Relaxed structures: SrHfO3

Films of SrHfO3 with (001) faces were cut to different thicknesses. Each has the bulk's composition, and bare surfaces. The in-plane lattice was held at the bulk's, and all atoms relaxed.

SrHfO3 (Pnma), relaxed in PBEsol (Quantum ESPRESSO):
{"group": "Pnma", "cell": {"a": 5.76, "b": 8.103, "c": 5.725}, "sites": [["Hf", "4b", 0, 0, 0.5], ["O", "4c", 0.0165, 0.75, 0.5721], ["O", "8d", 0.2171, 0.538, 0.217], ["Sr", "4c", 0.0283, 0.25, 0.9936]]}

The (001) surface of SrHfO3 (Pnma), 5.7 Å film, relaxed in PBEsol (Quantum ESPRESSO):
20
Lattice="5.7602 0 0 0 8.1026 0 0 0 18.3489" pbc="T T F"
O 1.753 0.049 6.825
O 1.753 4.003 6.825
Sr 2.978 6.077 7.211
O 5.564 6.077 7.497
Sr 2.94 2.026 7.587
O 5.574 2.026 7.946
Hf 0.2 4.103 7.958
Hf 0.2 8.051 7.958
O 3.92 4.188 8.652
O 3.92 7.965 8.652
O 1.039 4.188 9.697
O 1.039 7.965 9.697
O 2.694 2.026 10.403
Hf 3.08 4.103 10.391
Hf 3.08 8.051 10.391
Sr 0.06 2.026 10.762
O 2.684 6.077 10.852
Sr 0.098 6.077 11.137
O 4.633 0.049 11.524
O 4.633 4.003 11.524

The (001) surface of SrHfO3 (Pnma), 8.6 Å film, relaxed in PBEsol (Quantum ESPRESSO):
30
Lattice="5.7602 0 0 0 8.1026 0 0 0 21.2182" pbc="T T F"
O 1.863 0.036 6.836
O 1.863 4.015 6.836
O 5.507 6.077 7.354
Sr 3.006 6.077 7.553
Sr 3.009 2.026 7.705
O 5.631 2.026 7.819
Hf 0.213 4.115 7.801
Hf 0.213 8.039 7.801
O 4.079 4.17 8.92
O 4.079 7.983 8.92
O 1.133 4.337 9.508
O 1.133 7.817 9.508
O 2.662 2.026 10.262
Sr 0.123 2.026 10.498
Hf 2.88 0 10.609
Hf 2.88 4.051 10.609
Sr 5.637 6.077 10.72
O 3.099 6.077 10.956
O 4.627 0.286 11.711
O 4.627 3.765 11.711
O 1.681 0.119 12.298
O 1.681 3.932 12.298
Hf 5.547 0.064 13.417
Hf 5.547 3.988 13.417
O 0.129 6.077 13.4
Sr 2.751 6.077 13.514
Sr 2.754 2.026 13.665
O 0.253 2.026 13.865
O 3.897 4.087 14.383
O 3.897 8.066 14.383

The (001) surface of SrHfO3 (Pnma), 11.5 Å film, relaxed in PBEsol (Quantum ESPRESSO):
40
Lattice="5.7602 0 0 0 8.1026 0 0 0 24.0876" pbc="T T F"
O 1.85 0.046 6.846
O 1.85 4.005 6.846
O 5.525 6.077 7.38
Sr 2.996 6.077 7.484
Sr 3.001 2.026 7.69
O 5.57 2.026 7.804
Hf 0.203 4.098 7.822
Hf 0.203 8.056 7.822
O 4.051 4.223 8.914
O 4.051 7.931 8.914
O 1.081 4.284 9.54
O 1.081 7.869 9.54
O 2.685 2.026 10.215
Hf 2.905 0.011 10.576
Hf 2.905 4.04 10.576
Sr 0.135 2.026 10.655
Sr 5.558 6.077 10.668
O 2.943 6.077 10.947
O 4.504 0.279 11.82
O 4.504 3.772 11.82
O 1.623 0.279 12.268
O 1.623 3.772 12.268
O 0.063 6.077 13.141
Sr 3.015 2.026 13.432
Sr 2.678 6.077 13.419
Hf 0.025 0.011 13.512
Hf 0.025 4.04 13.512
O 5.565 2.026 13.872
O 3.961 4.284 14.548
O 3.961 7.869 14.548
O 1.171 4.223 15.173
O 1.171 7.931 15.173
O 2.69 2.026 16.284
Hf 3.083 4.098 16.266
Hf 3.083 8.056 16.266
Sr 0.121 2.026 16.397
Sr 0.116 6.077 16.603
O 2.644 6.077 16.708
O 4.731 0.046 17.242
O 4.731 4.005 17.242
